Relaxed structures: AgHF2

In AgHF2, one Ag atom in 8 was replaced by Mn, Cd or Pb. All runs used one cell of 32 atoms, in which the atoms and the lattice relaxed.

Mn substituting for Ag in AgHF2 (R-3m), 1 in 8, spin-polarized, relaxed in PBEsol (Quantum ESPRESSO):
{"group": "R-3m", "cell": {"a": 7.084, "c": 29.668}, "sites": [["Ag", "3b", 0, 0, 0.5], ["Ag", "9d", 0, 0.5, 0.5], ["Ag", "9e", 0, 0.5, 0], ["F", "6c", 0, 0, 0.2125], ["F", "6c", 0, 0, 0.2895], ["F", "18h", 0.0011, 0.5005, 0.7834], ["F", "18h", 0.0469, 0.5234, 0.706], ["H", "6c", 0, 0, 0.2502], ["H", "18h", 0.0225, 0.5112, 0.7481], ["Mn", "3a", 0, 0, 0]]}

Cd substituting for Ag in AgHF2 (R-3m), 1 in 8, relaxed in PBEsol (Quantum ESPRESSO):
{"group": "R-3m", "cell": {"a": 7.295, "c": 28.804}, "sites": [["Ag", "3b", 0, 0, 0.5], ["Ag", "9d", 0, 0.5, 0.5], ["Ag", "9e", 0, 0.5, 0], ["Cd", "3a", 0, 0, 0], ["F", "6c", 0, 0, 0.2102], ["F", "6c", 0, 0, 0.2896], ["F", "18h", 0.0009, 0.5004, 0.2125], ["F", "18h", 0.0295, 0.5148, 0.708], ["H", "6c", 0, 0, 0.2498], ["H", "18h", 0.0134, 0.5067, 0.7502]]}

Pb substituting for Ag in AgHF2 (R-3m), 1 in 8, relaxed in PBEsol (Quantum ESPRESSO):
{"group": "R-3m", "cell": {"a": 7.356, "c": 29.345}, "sites": [["Ag", "3b", 0, 0, 0.5], ["Ag", "9d", 0, 0.5, 0.5], ["Ag", "9e", 0, 0.5, 0], ["F", "6c", 0, 0, 0.2133], ["F", "6c", 0, 0, 0.2917], ["F", "18h", 0.0013, 0.5006, 0.2113], ["F", "18h", 0.0052, 0.5026, 0.7103], ["H", "6c", 0, 0, 0.2509], ["H", "18h", 0.0008, 0.5004, 0.2476], ["Pb", "3a", 0, 0, 0]]}
